Relaxed structures: YNiBi

In YNiBi, every Y atom was replaced by Sc, Gd or Lu. Each began in the structure of YNiBi, and the atoms and the lattice relaxed within its symmetry.

YNiBi (F-43m), relaxed in PW91 (Quantum ESPRESSO):
{"group": "F-43m", "cell": {"a": 6.486}, "sites": [["Bi", "4a", 0, 0, 0], ["Ni", "4c", 0.25, 0.25, 0.25], ["Y", "4b", 0, 0, 0.5]]}

YNiBi (F-43m), relaxed in PBE (CP2K):
{"group": "F-43m", "cell": {"a": 6.514}, "sites": [["Bi", "4a", 0, 0, 0], ["Ni", "4c", 0.25, 0.25, 0.25], ["Y", "4b", 0, 0, 0.5]]}

ScNiBi (F-43m), relaxed in PW91 (Quantum ESPRESSO):
{"group": "F-43m", "cell": {"a": 6.253}, "sites": [["Bi", "4a", 0, 0, 0], ["Ni", "4c", 0.25, 0.25, 0.25], ["Sc", "4b", 0, 0, 0.5]]}

GdNiBi (F-43m), spin-polarized, relaxed in r2SCAN (VASP):
{"group": "F-43m", "cell": {"a": 6.496}, "sites": [["Bi", "4a", 0, 0, 0], ["Gd", "4b", 0, 0, 0.5], ["Ni", "4c", 0.25, 0.25, 0.25]]}

LuNiBi (F-43m), relaxed in PBE (CP2K):
{"group": "F-43m", "cell": {"a": 6.439}, "sites": [["Bi", "4a", 0, 0, 0], ["Lu", "4b", 0, 0, 0.5], ["Ni", "4c", 0.25, 0.25, 0.25]]}

ScNiBi (F-43m), held on the lattice of YNiBi, spin-polarized, relaxed in r2SCAN (VASP):
{"group": "F-43m", "cell": {"a": 6.456}, "sites": [["Bi", "4a", 0, 0, 0], ["Ni", "4c", 0.25, 0.25, 0.25], ["Sc", "4b", 0, 0, 0.5]]}
